Crystal record: Co3NiAu2Sn2 (Fmmm)

This crystal was modelled from Ni2AuSn (Fm-3m; itself made from Ni2CuSn by substitution) by rearranging the Sn and Au atoms into a pattern of space group P4/mmm, then replacing 75% of the Ni by Co in an ordered pattern.

Method
We optimised the atoms and lattice with plane-wave PBE, keeping the symmetry. For comparison we relaxed it with the machine-learned potential PET-OMat-S.

Computing times, on virtual CPUs of a shared Intel Xeon (Granite Rapids) server
Method | k-points | One run
PBE | 9×9×9 | 1.7 min on 8 CPUs
PET-OMat-S | n/a | under 1 s on 1 CPU
One run is the wall time to compute the 8-atom cell from scratch, at fixed geometry with those k-points, plus any analysis of its bands, orbitals and charges, which differs between methods.

The density of states is a broadened average over interpolated bands, and can be 20% or more from the value at the Fermi level itself. The spins were started parallel, and another order may lie lower.

Structure
The crystal is orthorhombic, Fmmm (No. 69), with a = 7.188 Å, b = 8.077 Å, c = 8.133 Å. Its sites are Co 8c (0, 1/4, 1/4), 4a (0, 0, 0); Ni 4b (0, 0, 1/2); Sn 8d (1/4, 0, 1/4); Au 8e (1/4, 1/4, 0).

Properties
Formation energy (eV/atom): PBE gives 0.092, PET-OMat-S gives 0.059
Spin moment per atom (μB): PBE gives 0.18
Volume per atom (Å³): PBE gives 14.76, PET-OMat-S gives 14.71
Bulk modulus (GPa): PET-OMat-S gives 145
Density of states within 0.4 eV of E_F (states/eV per atom): PBE gives 0.93

It has no band gap in PBE, and the states at the Fermi level are mainly Co d.

Stability
At 0 K, PET-OMat-S finds no imaginary vibration in a supercell of 64 atoms. In PBE it is unstable against its elements.